Ti3Nb2CN4 (R3m)

The starting structure is that of TiN (Fm-3m), with 1/5 of the N replaced by C and 2/5 of the Ti replaced by Nb in one ordered arrangement.

How was it computed?
Structure relaxed by PBEsol in the program VASP. Relaxed separately: the machine-learned potential PET-OMAD-S.

Computing times, on virtual CPUs of a shared server
Method | k-points | One run
PBEsol (VASP) | 12×12×12 | 3.1 min on 12 CPUs
PET-OMAD-S | n/a | under 1 s on 1 CPU
One run is the wall time to compute the 10-atom cell from scratch, at fixed geometry with those k-points, plus any analysis of its bands, orbitals and charges, which differs between methods.

A machine-learned potential finds that this structure, once disturbed, distorts and gains at least 14 meV per atom. The density of states is a broadened average over interpolated bands, and can be 20% or more from the value at the Fermi level itself. The formation energy's elemental references include diamond-cubic C.

Where are the atoms?
The crystal is trigonal (R3m). Its primitive cell in extended XYZ format, in Å:
10
Lattice="0 -1.5086 2.6129 0 -1.5086 -2.6129 12.5668 1.5086 -0.871" pbc="T T T"
C 1.301 -1.509 -0.871
N 11.418 0 0
N 8.778 -1.509 -0.871
N 6.143 -1.509 0.871
N 3.773 0 0
Ti 0.084 0 0
Ti 4.977 -1.509 -0.871
Ti 2.517 -1.509 0.871
Nb 10.111 0 -1.742
Nb 7.45 0 0

What does the calculation predict?
Property | PBEsol | PET-OMAD-S
Formation energy (eV/atom) | −1.468 | −1.469
Volume per atom (Å³) | 9.91 | 9.90
Bulk modulus (GPa) | n/a | 272
Density of states at E_F (states/eV per atom) | 0.36 | n/a

It has no band gap in PBEsol, and the states at the Fermi level are mainly Ti d and Nb d.

What is known of its stability?
At 0 K, PET-OMAD-S finds it unstable, with imaginary vibration in a supercell of 40 atoms (down to 225i cm⁻¹).